Computed properties of Hf4ZnN2S (P-6m2)

The starting structure is a calculated one from the Open Quantum Materials Database.

Our DFT code relaxed the cell in r2SCAN, with our DFT code's soft PAW datasets, plane waves to 500 eV, Gaussian smearing of 0.1 eV. A copy was also relaxed with PBEsol (our DFT code).

Computing times, on virtual CPUs of a shared AMD EPYC server
Method | k-points | One run
r2SCAN (our DFT code) | 13×13×3 | 58 s on 1 CPU
r2SCAN (GPAW) | 13×13×3 | not given
PBEsol (our DFT code) | 13×13×3 | 50 s on 1 CPU
MS-PBEl (VASP) | 13×13×3 | not given
r2SCAN+rVV10 (VASP) | 13×13×3 | not given
HSE06 (our DFT code) | 11×11×3 | 66 s on 8 CPUs
HISS (our DFT code) | 11×11×3 | 1.8 min on 8 CPUs
One run is the wall time to compute the 8-atom cell from scratch, at fixed geometry with those k-points, plus any analysis of its bands, orbitals and charges, which differs between methods.

The formation energy's elemental references include the S8 molecule. The resistivity is only the part that phonons cause in a perfect, ordered crystal, by the Boltzmann equation with harmonic phonons and no thermal expansion. In tests, half of 74 compounds measured 1.1 to 2 times r2SCAN's value, or 1.2 to 2.1 times PBEsol's, in part from their defects. A quarter measured more, carbides often several times as much, and a few about a third less than was computed. Spin-orbit coupling is left out, and can matter with Hf: in tests with Ta, W, Re, Ir and Pt, leaving it out put the resistivity 4 to 36% low. The mean over directions is the inverse of the mean conductivity, and is near a polycrystal's value.

The crystal is hexagonal (P-6m2). Its primitive cell in extended XYZ format, in Å:
8
Lattice="3.2707 0 0 -1.6353 2.8325 0 0 0 12.8436" pbc="T T T"
N 1.635 0.944 3.357
N 1.635 0.944 9.487
S 0 1.888 6.422
Zn 0 0 0
Hf 0 0 4.626
Hf 0 0 8.218
Hf 0 1.888 2.181
Hf 0 1.888 10.663

Property | Method and value
Formation energy (eV/atom) | r2SCAN gives −1.361, PBEsol gives −1.365
Volume per atom (Å³) | r2SCAN gives 14.87, PBEsol gives 14.58
Resistivity from phonons at 300 K (mean over directions), in μΩ cm | PBEsol gives 41.8
Bulk modulus (GPa) | PBEsol gives 175

It has no band gap in r2SCAN, and the states at the Fermi level are mainly Hf d. It has none in HSE06 or HISS either.

At 0 K, PBEsol finds no imaginary vibration in a supercell of 400 atoms.